Crystal record: Pd8AuIn2 (Immm)

The starting structure is a calculated one from the Alexandria database (agm005948729).

Method
Structure relaxed by r2SCAN in our DFT code. Also run on that structure: the hybrid HSE06 (our DFT code). Relaxed separately: PBEsol (our DFT code).

Computing times, on virtual CPUs of a shared AMD EPYC server
Method | k-points | One run
r2SCAN (our DFT code) | 8×8×8 | 86 s on 2 CPUs
r2SCAN (VASP) | 8×8×8 | not given
PBEsol (our DFT code) | 8×8×8 | 92 s on 1 CPU
MGGAC (VASP) | 8×8×8 | not given
r2SCAN+SOC (our DFT code) | 8×8×8 | 71 s on 6 CPUs
HSE06 (our DFT code) | 8×8×8 | 56 s on 16 CPUs
One run is the wall time to compute the 11-atom cell from scratch, at fixed geometry with those k-points, plus any analysis of its bands, orbitals and charges, which differs between methods.

HSE06 tends to make a metal's bands too wide and its moments too large, so a GGA is often nearer to measurement. The density of states is a broadened average over interpolated bands, and can be 20% or more from the value at the Fermi level itself.

Structure
The crystal is orthorhombic (Immm). Its primitive cell in JSON:
{"lattice_angstrom": [[-4.2374, 0.0, 0.0], [0.0, 7.0918, 0.0], [2.1187, -3.5459, -6.0638]], "species": ["Pd", "Pd", "Pd", "Pd", "Pd", "Pd", "Pd", "Pd", "In", "In", "Au"], "fractional": [[0.0, 0.2922, 0.0], [0.0, 0.7078, 0.0], [0.8463, 0.8463, 0.6926], [0.1537, 0.1537, 0.3074], [0.6551, 0.8791, 0.3102], [0.3449, 0.1209, 0.6898], [0.6551, 0.4311, 0.3102], [0.3449, 0.5689, 0.6898], [0.1902, 0.6902, 0.3804], [0.8098, 0.3098, 0.6196], [0.5, 0.0, 0.0]]}

Properties
Property | r2SCAN | HSE06 | PBEsol
Formation energy (eV/atom) | −0.316 | n/a | −0.261
Volume per atom (Å³) | 16.57 | n/a | 16.20
Density of states within 0.4 eV of E_F (states/eV per atom) | 0.55 | 0.31 | 0.67
Highest phonon at Γ (cm⁻¹) | n/a | n/a | 214

It has no band gap in r2SCAN, and the states at the Fermi level are mainly Pd d. It has none in HSE06 either.

Stability
At 0 K, PBEsol finds almost no stiffness against one strain.